In2AlPAs2 (Imm2)

The starting structure is that of InAs (F-43m), with 1/3 of the As replaced by P and 1/3 of the In replaced by Al in one ordered arrangement.

Method
PBE: plane-wave DFT, gave the structure
HSE06: hybrid DFT, at the PBE geometry
r2SCAN+D3(BJ)-ATM+SOC: meta-GGA DFT, at the PBE geometry

Computing times, on virtual CPUs of a shared Intel Xeon (Granite Rapids) server
Method | k-points | One run
PBE | 10×10×10 | 2.3 min on 2 CPUs
r2SCAN+D3(BJ)-ATM+SOC | 10×10×10 | 7.3 min on 4 CPUs
HSE06 | 5×5×5 | 2.9 min on 4 CPUs
One run is the wall time to compute the 6-atom cell from scratch, at fixed geometry with those k-points, plus any analysis of its bands, orbitals and charges, which differs between methods.

The formation energy's elemental references include orthorhombic P.

Structure
data_In2AlPAs2
_symmetry_space_group_name_H-M 'Imm2'
_symmetry_Int_Tables_number 44
_cell_length_a 4.191
_cell_length_b 4.212
_cell_length_c 17.891
_cell_angle_alpha 90
_cell_angle_beta 90
_cell_angle_gamma 90
loop_
_atom_site_label
_atom_site_fract_x
_atom_site_fract_y
_atom_site_fract_z
Al1 0 0.5 0.0871
P1 0 0 0.6571
As1 0 0 0.0116
As2 0 0 0.3316
In1 0.5 0 0.2417
In2 0 0.5 0.4209

Al has 2 As at 2.50 and 2 P at 2.44 Å.

Properties
Property | Method and value
Band gap (eV) | PBE gives 0.35, HSE06 gives 1.09, r2SCAN+D3(BJ)-ATM+SOC gives 0.77
Formation energy (eV/atom) | PBE gives −0.323
Volume per atom (Å³) | PBE gives 26.32
Bulk modulus (GPa) | PBE gives 58
Shear modulus (GPa) | PBE gives 31
Highest TO phonon at Γ (cm⁻¹) | PBE gives 365

In PBE the gap is direct; the valence edge is mainly As p; the conduction edge is mainly In s and As s. The machine-learned potential PET-MAD-S 1.6 disagrees on the formation energy, giving −0.453 eV/atom.

Stability
At 0 K, PBE finds no imaginary vibration at the zone centre.